Relaxed structures: SrLaCo

In SrLaCo, every Co atom was replaced by Fe, Ru or Ir. Each began in the structure of SrLaCo, and the atoms and the lattice relaxed within its symmetry.

SrLaCo (Cmcm), relaxed in LDA (VASP):
{"group": "Cmcm", "cell": {"a": 3.792, "b": 22.999, "c": 3.853}, "sites": [["Co", "4c", 0, 0.0376, 0.75], ["La", "4c", 0, 0.4376, 0.75], ["Sr", "4c", 0, 0.1822, 0.75]]}

SrLaCo (Cmcm), relaxed in r2SCAN (our DFT code):
{"group": "Cmcm", "cell": {"a": 4.049, "b": 25.17, "c": 4.025}, "sites": [["Co", "4c", 0, 0.0191, 0.25], ["La", "4c", 0, 0.4374, 0.25], ["Sr", "4c", 0, 0.186, 0.25]]}

SrLaCo (Cmcm), relaxed in HSEsol (our DFT code):
{"group": "Cmcm", "cell": {"a": 3.929, "b": 24.869, "c": 3.902}, "sites": [["Co", "4c", 0, 0.023, 0.25], ["La", "4c", 0, 0.4364, 0.25], ["Sr", "4c", 0, 0.1849, 0.25]]}

SrLaCo (Cmcm), relaxed in HSE06 (our DFT code):
{"group": "Cmcm", "cell": {"a": 4.018, "b": 25.242, "c": 3.999}, "sites": [["Co", "4c", 0, 0.0202, 0.25], ["La", "4c", 0, 0.4374, 0.25], ["Sr", "4c", 0, 0.1855, 0.25]]}

SrLaCo (Cmcm), relaxed in vdW-DF (SIESTA):
{"group": "Cmcm", "cell": {"a": 4.087, "b": 23.289, "c": 4.082}, "sites": [["Co", "4c", 0, 0.0269, 0.25], ["La", "4c", 0, 0.4321, 0.25], ["Sr", "4c", 0, 0.1861, 0.25]]}

SrLaFe (Cmcm), spin-polarized, relaxed in r2SCAN (our DFT code) (doubtful):
{"group": "Cmcm", "cell": {"a": 4.081, "b": 24.661, "c": 4.238}, "sites": [["Fe", "4c", 0, 0.0256, 0.75], ["La", "4c", 0, 0.4348, 0.75], ["Sr", "4c", 0, 0.1849, 0.75]]}

SrLaFe (Cmcm), spin-polarized, relaxed in HSE06 (our DFT code) (doubtful):
{"group": "Cmcm", "cell": {"a": 4.201, "b": 24.52, "c": 4.293}, "sites": [["Fe", "4c", 0, 0.0256, 0.75], ["La", "4c", 0, 0.4292, 0.75], ["Sr", "4c", 0, 0.1865, 0.75]]}

SrLaRu (Cmcm), unstable to distortion according to a learned potential, relaxed in r2SCAN (our DFT code):
{"group": "Cmcm", "cell": {"a": 4.029, "b": 24.426, "c": 3.932}, "sites": [["La", "4c", 0, 0.4363, 0.25], ["Ru", "4c", 0, 0.0406, 0.25], ["Sr", "4c", 0, 0.1826, 0.25]]}

SrLaRu (Cmcm), unstable to distortion according to a learned potential, relaxed in HSE06 (our DFT code):
{"group": "Cmcm", "cell": {"a": 4.026, "b": 24.426, "c": 3.923}, "sites": [["La", "4c", 0, 0.4368, 0.25], ["Ru", "4c", 0, 0.0407, 0.25], ["Sr", "4c", 0, 0.1817, 0.25]]}

SrLaIr (Cmcm), relaxed in LDA (VASP):
{"group": "Cmcm", "cell": {"a": 3.928, "b": 22.412, "c": 4.185}, "sites": [["Ir", "4c", 0, 0.0466, 0.75], ["La", "4c", 0, 0.4362, 0.75], ["Sr", "4c", 0, 0.1828, 0.75]]}

SrLaIr (Cmcm), relaxed in r2SCAN (our DFT code):
{"group": "Cmcm", "cell": {"a": 3.993, "b": 23.356, "c": 4.282}, "sites": [["Ir", "4c", 0, 0.0465, 0.75], ["La", "4c", 0, 0.4385, 0.75], ["Sr", "4c", 0, 0.181, 0.75]]}

SrLaIr (Cmcm), relaxed in HSEsol (our DFT code):
{"group": "Cmcm", "cell": {"a": 3.955, "b": 23.025, "c": 4.234}, "sites": [["Ir", "4c", 0, 0.0454, 0.75], ["La", "4c", 0, 0.4375, 0.75], ["Sr", "4c", 0, 0.1809, 0.75]]}

SrLaIr (Cmcm), relaxed in HSE06 (our DFT code):
{"group": "Cmcm", "cell": {"a": 3.984, "b": 23.356, "c": 4.287}, "sites": [["Ir", "4c", 0, 0.0455, 0.75], ["La", "4c", 0, 0.4379, 0.75], ["Sr", "4c", 0, 0.1806, 0.75]]}

SrLaIr (Cmcm), relaxed in vdW-DF (SIESTA):
{"group": "Cmcm", "cell": {"a": 4.026, "b": 22.707, "c": 4.383}, "sites": [["Ir", "4c", 0, 0.0478, 0.75], ["La", "4c", 0, 0.4343, 0.75], ["Sr", "4c", 0, 0.1852, 0.75]]}

SrLaIr (Cmcm), held on the lattice of SrLaCo, relaxed in PBEsol (our DFT code):
{"group": "Cmcm", "cell": {"a": 3.912, "b": 23.831, "c": 3.933}, "sites": [["Ir", "4c", 0, 0.0443, 0.75], ["La", "4c", 0, 0.4348, 0.75], ["Sr", "4c", 0, 0.1823, 0.75]]}

SrLaIr (Cmcm), held on the lattice of SrLaCo, relaxed in r2SCAN (our DFT code):
{"group": "Cmcm", "cell": {"a": 4.049, "b": 25.172, "c": 4.027}, "sites": [["Ir", "4c", 0, 0.0435, 0.25], ["La", "4c", 0, 0.4387, 0.25], ["Sr", "4c", 0, 0.1781, 0.25]]}

SrLaIr (Cmcm), held on the lattice of SrLaCo, relaxed in HSE06 (our DFT code):
{"group": "Cmcm", "cell": {"a": 4.019, "b": 25.234, "c": 4.002}, "sites": [["Ir", "4c", 0, 0.0426, 0.25], ["La", "4c", 0, 0.4382, 0.25], ["Sr", "4c", 0, 0.1779, 0.25]]}
